Relaxed structures: Sb2CO5

Hydrostatic pressure was applied to Sb2CO5. The atoms and the lattice relaxed at each pressure.

Sb2CO5 (Imm2), at 1.5 GPa, relaxed in PBE+D3(BJ) (VASP):
{"group": "Imm2", "cell": {"a": 3.414, "b": 4.495, "c": 13.353}, "sites": [["C", "2b", 0, 0.5, 0.6584], ["O", "2a", 0, 0, 0.3877], ["O", "2a", 0, 0, 0.9095], ["O", "2b", 0, 0.5, 0.5623], ["O", "4d", 0, 0.2551, 0.7082], ["Sb", "2b", 0, 0.5, 0.3032], ["Sb", "2b", 0, 0.5, 0.9804]]}

Sb2CO5 (Imm2), at 3 GPa, relaxed in PBE+D3(BJ) (VASP):
{"group": "Imm2", "cell": {"a": 3.399, "b": 4.478, "c": 13.25}, "sites": [["C", "2b", 0, 0.5, 0.6578], ["O", "2a", 0, 0, 0.388], ["O", "2a", 0, 0, 0.9102], ["O", "2b", 0, 0.5, 0.561], ["O", "4d", 0, 0.2545, 0.7077], ["Sb", "2b", 0, 0.5, 0.3036], ["Sb", "2b", 0, 0.5, 0.9819]]}

Sb2CO5 (Imm2), at 4.5 GPa, relaxed in PBE+D3(BJ) (VASP):
{"group": "Imm2", "cell": {"a": 3.386, "b": 4.462, "c": 13.157}, "sites": [["C", "2b", 0, 0.5, 0.6572], ["O", "2a", 0, 0, 0.3881], ["O", "2a", 0, 0, 0.9108], ["O", "2b", 0, 0.5, 0.5598], ["O", "4d", 0, 0.254, 0.7074], ["Sb", "2b", 0, 0.5, 0.3039], ["Sb", "2b", 0, 0.5, 0.9832]]}
